Relaxed structures: TiZnBi

In TiZnBi, every Ti atom was replaced by Sc, V or Hf. Each began in the structure of TiZnBi, and the atoms and the lattice relaxed within its symmetry.

TiZnBi (I4/mmm), relaxed in PBEsol (VASP):
{"group": "I4/mmm", "cell": {"a": 4.16, "c": 13.737}, "sites": [["Bi", "4e", 0, 0, 0.3434], ["Ti", "4c", 0, 0.5, 0], ["Zn", "4e", 0, 0, 0.1309]]}

TiZnBi (I4/mmm), relaxed in r2SCAN-L (VASP):
{"group": "I4/mmm", "cell": {"a": 4.222, "c": 13.901}, "sites": [["Bi", "4e", 0, 0, 0.3447], ["Ti", "4c", 0, 0.5, 0], ["Zn", "4e", 0, 0, 0.1283]]}

ScZnBi (I4/mmm), relaxed in PBEsol (VASP):
{"group": "I4/mmm", "cell": {"a": 4.436, "c": 13.67}, "sites": [["Bi", "4e", 0, 0, 0.3439], ["Sc", "4c", 0, 0.5, 0], ["Zn", "4e", 0, 0, 0.1375]]}

ScZnBi (I4/mmm), relaxed in r2SCAN-L (VASP):
{"group": "I4/mmm", "cell": {"a": 4.534, "c": 13.635}, "sites": [["Bi", "4e", 0, 0, 0.3457], ["Sc", "4c", 0, 0.5, 0], ["Zn", "4e", 0, 0, 0.1366]]}

VZnBi (I4/mmm), unstable to distortion according to a learned potential, relaxed in PBEsol (VASP):
{"group": "I4/mmm", "cell": {"a": 4.071, "c": 13.465}, "sites": [["Bi", "4e", 0, 0, 0.3446], ["V", "4c", 0, 0.5, 0], ["Zn", "4e", 0, 0, 0.124]]}

VZnBi (I4/mmm), unstable to distortion according to a learned potential, relaxed in r2SCAN-L (VASP):
{"group": "I4/mmm", "cell": {"a": 4.117, "c": 13.761}, "sites": [["Bi", "4e", 0, 0, 0.3459], ["V", "4c", 0, 0.5, 0], ["Zn", "4e", 0, 0, 0.1214]]}

HfZnBi (I4/mmm), relaxed in r2SCAN (VASP):
{"group": "I4/mmm", "cell": {"a": 4.342, "c": 14.222}, "sites": [["Bi", "4e", 0, 0, 0.3416], ["Hf", "4c", 0, 0.5, 0], ["Zn", "4e", 0, 0, 0.1357]]}

HfZnBi (I4/mmm), relaxed in PBEsol (VASP):
{"group": "I4/mmm", "cell": {"a": 4.284, "c": 14.203}, "sites": [["Bi", "4e", 0, 0, 0.34], ["Hf", "4c", 0, 0.5, 0], ["Zn", "4e", 0, 0, 0.1357]]}

HfZnBi (I4/mmm), relaxed in r2SCAN-L (VASP):
{"group": "I4/mmm", "cell": {"a": 4.363, "c": 14.3}, "sites": [["Bi", "4e", 0, 0, 0.3415], ["Hf", "4c", 0, 0.5, 0], ["Zn", "4e", 0, 0, 0.1337]]}

ScZnBi (I4/mmm), held on the lattice of TiZnBi, relaxed in r2SCAN (VASP):
{"group": "I4/mmm", "cell": {"a": 4.212, "c": 13.819}, "sites": [["Bi", "4e", 0, 0, 0.3414], ["Sc", "4c", 0, 0.5, 0], ["Zn", "4e", 0, 0, 0.1402]]}

ScZnBi (I4/mmm), held on the lattice of TiZnBi, relaxed in PBEsol (VASP):
{"group": "I4/mmm", "cell": {"a": 4.16, "c": 13.737}, "sites": [["Bi", "4e", 0, 0, 0.34], ["Sc", "4c", 0, 0.5, 0], ["Zn", "4e", 0, 0, 0.1397]]}

ScZnBi (I4/mmm), held on the lattice of TiZnBi, relaxed in r2SCAN-L (VASP):
{"group": "I4/mmm", "cell": {"a": 4.223, "c": 13.897}, "sites": [["Bi", "4e", 0, 0, 0.3415], ["Sc", "4c", 0, 0.5, 0], ["Zn", "4e", 0, 0, 0.1395]]}
